Co4SeS3 (Pm-3m)

This crystal was modelled from MnSe (Fm-3m) by replacing Mn by Mg, then replacing 75% of the Se by S in an ordered pattern, then replacing Mg by Co.

Method
PBEsol: plane-wave DFT (VASP), gave the structure
PET-OMat-S: machine-learned potential, relaxed for itself
r2SCAN: meta-GGA DFT (VASP), relaxed for itself

Computing times, on virtual CPUs of a shared Intel Xeon server
Method | k-points | One run
PBEsol (VASP) | 7×7×7 | 29 s on 1 CPU
r2SCAN (VASP) | 7×7×7 | 3.1 min on 1 CPU
PET-OMat-S | n/a | under 1 s on 1 CPU
One run is the wall time to compute the 8-atom cell from scratch, at fixed geometry with those k-points, plus any analysis of its bands, orbitals and charges, which differs between methods.

A machine-learned potential finds that this structure, once disturbed, distorts and gains at least 299 meV per atom. PBEsol: This metal's shear constants change too much with the k-mesh or smearing to give. The properties listed below are for a state with no moment on Co. The formation energy's elemental references include the S8 molecule. The density of states is a broadened average over interpolated bands, and can be 20% or more from the value at the Fermi level itself.

Structure
data_Co4SeS3
_symmetry_space_group_name_H-M 'Pm-3m'
_symmetry_Int_Tables_number 221
_cell_length_a 4.662
_cell_length_b 4.662
_cell_length_c 4.662
_cell_angle_alpha 90
_cell_angle_beta 90
_cell_angle_gamma 90
loop_
_atom_site_label
_atom_site_fract_x
_atom_site_fract_y
_atom_site_fract_z
Co1 0 0 0.5
Co2 0.5 0.5 0.5
S1 0 0.5 0.5
Se1 0 0 0

Stability
At 0 K, PET-OMat-S finds it unstable, with imaginary vibration at the zone centre (down to 140i cm⁻¹).

Properties
Property | PBEsol | PET-OMat-S | r2SCAN
Formation energy (eV/atom) | −0.088 | −0.024 | −0.047
Volume per atom (Å³) | 12.67 | 13.56 | 13.20
Bulk modulus (GPa) | 168 | 78 | 149
Density of states at E_F (states/eV per atom) | 1.23 | n/a | 0.85

It has no band gap in PBEsol, and the states at the Fermi level are mainly Co d. The hybrid HSE06 in the program VASP has no result, as it failed a test of convergence.